Monoclinic Ba2Ge2As3P from first principles

Ba2Ge2As3P was built from BaGeP2 (I-42d) by replacing 75% of the P by As in an ordered pattern.

VASP relaxed the cell in r2SCAN, with PBE PAW potentials (P, Ge_d, As, Ba_sv_GW), a 520 eV cutoff, Gaussian smearing of 0.02 eV. That geometry also served for the hybrid HSE06 (PySCF). A copy was also relaxed with PBEsol (GPAW).

Computing times, on virtual CPUs of a shared Intel Xeon server
Method | k-points | One run
r2SCAN (VASP) | 5×5×5 | not given
r2SCAN (GPAW) | 5×5×5 | 2.8 min on 2 CPUs
PBEsol (GPAW) | 5×5×5 | 78 s on 2 CPUs
r2SCAN+D3(BJ) (GPAW) | 5×5×5 | 2.8 min on 2 CPUs
CAM-B3LYP (VASP) | 3×3×3 | not given
HSE06 (PySCF) | 3×3×3 | not given
One run is the wall time to compute the 8-atom cell from scratch, at fixed geometry with those k-points, plus any analysis of its bands, orbitals and charges, which differs between methods.

The formation energy's elemental references include orthorhombic P.

data_Ba2Ge2As3P
_symmetry_space_group_name_H-M 'C2'
_symmetry_Int_Tables_number 5
_cell_length_a 10.886
_cell_length_b 7.427
_cell_length_c 7.387
_cell_angle_alpha 90
_cell_angle_beta 131.71
_cell_angle_gamma 90
loop_
_atom_site_label
_atom_site_fract_x
_atom_site_fract_y
_atom_site_fract_z
P1 0 0.4691 0
As1 0.2514 0.8729 0.1605
As2 0 0.7804 0.5
Ge1 0.3785 0.1215 0.1224
Ba1 0.1216 0.1309 0.3681

Method | Band gap (eV) | Formation energy (eV/atom) | Volume per atom (Å³) | Bulk modulus (GPa)
r2SCAN | 0.47 | −0.716 | 27.87 | 46
HSE06 | 0.70 | n/a | n/a | n/a
PBEsol | 0.00 | −0.569 | 27.09 | 45

In r2SCAN the gap is indirect; the valence edge is mainly As p. CAM-B3LYP typically makes a semiconductor's gap 2.5 eV too wide. The hybrid CAM-B3LYP in the program VASP disagrees on the band gap, giving 3.08 eV.

At 0 K, PBEsol finds no imaginary vibration at the zone centre, though the machine-learned potential MACE-MPA-0 finds a vibration that is very soft or unstable.